Relaxed structures: MgAl2SiO6

In MgAl2SiO6, one Mg atom in 4 was replaced by Ga, In or Au. All runs used one cell of 40 atoms, in which the atoms and the lattice relaxed.

Ga substituting for Mg in MgAl2SiO6 (P-3m1), 1 in 4, relaxed in PBE+D3(BJ) (VASP):
{"group": "P-3m1", "cell": {"a": 5.895, "c": 13.478}, "sites": [["Al", "2d", "1/3", "2/3", 0.2092], ["Al", "6i", 0.1662, 0.3325, 0.788], ["Ga", "1a", 0, 0, 0], ["Mg", "3e", 0, 0.5, 0], ["O", "2c", 0, 0, 0.2519], ["O", "2d", "1/3", "2/3", 0.082], ["O", "2d", "1/3", "2/3", 0.436], ["O", "6i", 0.0001, 0.5001, 0.2501], ["O", "6i", 0.1627, 0.3253, 0.9172], ["O", "6i", 0.1666, 0.3332, 0.5643], ["Si", "1b", 0, 0, 0.5], ["Si", "3f", 0, 0.5, 0.5]]}

In substituting for Mg in MgAl2SiO6 (P-3m1), 1 in 4, relaxed in PBE+D3(BJ) (VASP):
{"group": "P-3m1", "cell": {"a": 5.938, "c": 13.412}, "sites": [["Al", "2d", "1/3", "2/3", 0.2115], ["Al", "6i", 0.1677, 0.3354, 0.7823], ["In", "1a", 0, 0, 0], ["Mg", "3e", 0, 0.5, 0], ["O", "2c", 0, 0, 0.2527], ["O", "2d", "1/3", "2/3", 0.0831], ["O", "2d", "1/3", "2/3", 0.4372], ["O", "6i", 0.0028, 0.5014, 0.2547], ["O", "6i", 0.1659, 0.3318, 0.5646], ["O", "6i", 0.1724, 0.3448, 0.9119], ["Si", "1b", 0, 0, 0.5], ["Si", "3f", 0, 0.5, 0.5]]}

Au substituting for Mg in MgAl2SiO6 (P-3m1), 1 in 4, spin-polarized, relaxed in PBE+D3(BJ) (VASP):
{"group": "P-3m1", "cell": {"a": 5.85, "c": 13.981}, "sites": [["Al", "2d", "1/3", "2/3", 0.2051], ["Al", "6i", 0.1687, 0.3373, 0.7885], ["Au", "1a", 0, 0, 0], ["Mg", "3e", 0, 0.5, 0], ["O", "2c", 0, 0, 0.2505], ["O", "2d", "1/3", "2/3", 0.0829], ["O", "2d", "1/3", "2/3", 0.4399], ["O", "6i", 0.0049, 0.5024, 0.2547], ["O", "6i", 0.1663, 0.3326, 0.5612], ["O", "6i", 0.1801, 0.3603, 0.9101], ["Si", "1b", 0, 0, 0.5], ["Si", "3f", 0, 0.5, 0.5]]}
